Relaxed structures: BaMoO3

In BaMoO3, a fraction x of the Mo atoms was replaced by W. Every composition used one cell of 10 atoms with 2 of these sites, and the atoms and the lattice relaxed.

BaMoO3 (Pm-3m), relaxed in r2SCAN (VASP):
{"group": "Pm-3m", "cell": {"a": 4.042}, "sites": [["Ba", "1a", 0, 0, 0], ["Mo", "1b", 0.5, 0.5, 0.5], ["O", "3c", 0, 0.5, 0.5]]}

BaMoO3 (Pm-3m), relaxed in r2SCAN-L (VASP):
{"group": "Pm-3m", "cell": {"a": 4.048}, "sites": [["Ba", "1a", 0, 0, 0], ["Mo", "1b", 0.5, 0.5, 0.5], ["O", "3c", 0, 0.5, 0.5]]}

BaMoO3 (Pm-3m), relaxed in LAK (VASP):
{"group": "Pm-3m", "cell": {"a": 4.091}, "sites": [["Ba", "1a", 0, 0, 0], ["Mo", "1b", 0.5, 0.5, 0.5], ["O", "3c", 0, 0.5, 0.5]]}

Ba2MoWO6 (Fm-3m), spin-polarized, relaxed in PBEsol (Quantum ESPRESSO) (doubtful):
{"group": "Fm-3m", "cell": {"a": 8.052}, "sites": [["Ba", "8c", 0.25, 0.25, 0.25], ["Mo", "4b", 0, 0, 0.5], ["O", "24e", 0, 0, 0.2469], ["W", "4a", 0, 0, 0]]}

Ba2MoWO6 (Fm-3m), spin-polarized, relaxed in r2SCAN-L (VASP):
{"group": "Fm-3m", "cell": {"a": 8.163}, "sites": [["Ba", "8c", 0.25, 0.25, 0.25], ["Mo", "4b", 0, 0, 0.5], ["O", "24e", 0, 0, 0.2423], ["W", "4a", 0, 0, 0]]}

Ba2MoWO6 (Fm-3m), spin-polarized, relaxed in LAK (VASP):
{"group": "Fm-3m", "cell": {"a": 8.249}, "sites": [["Ba", "8c", 0.25, 0.25, 0.25], ["Mo", "4b", 0, 0, 0.5], ["O", "24e", 0, 0, 0.2404], ["W", "4a", 0, 0, 0]]}

BaWO3 (Pm-3m), relaxed in r2SCAN (VASP):
{"group": "Pm-3m", "cell": {"a": 4.05}, "sites": [["Ba", "1a", 0, 0, 0], ["O", "3c", 0, 0.5, 0.5], ["W", "1b", 0.5, 0.5, 0.5]]}

BaWO3 (Pm-3m), relaxed in r2SCAN-L (VASP):
{"group": "Pm-3m", "cell": {"a": 4.058}, "sites": [["Ba", "1a", 0, 0, 0], ["O", "3c", 0, 0.5, 0.5], ["W", "1b", 0.5, 0.5, 0.5]]}

BaWO3 (Pm-3m), relaxed in LAK (VASP):
{"group": "Pm-3m", "cell": {"a": 4.085}, "sites": [["Ba", "1a", 0, 0, 0], ["O", "3c", 0, 0.5, 0.5], ["W", "1b", 0.5, 0.5, 0.5]]}
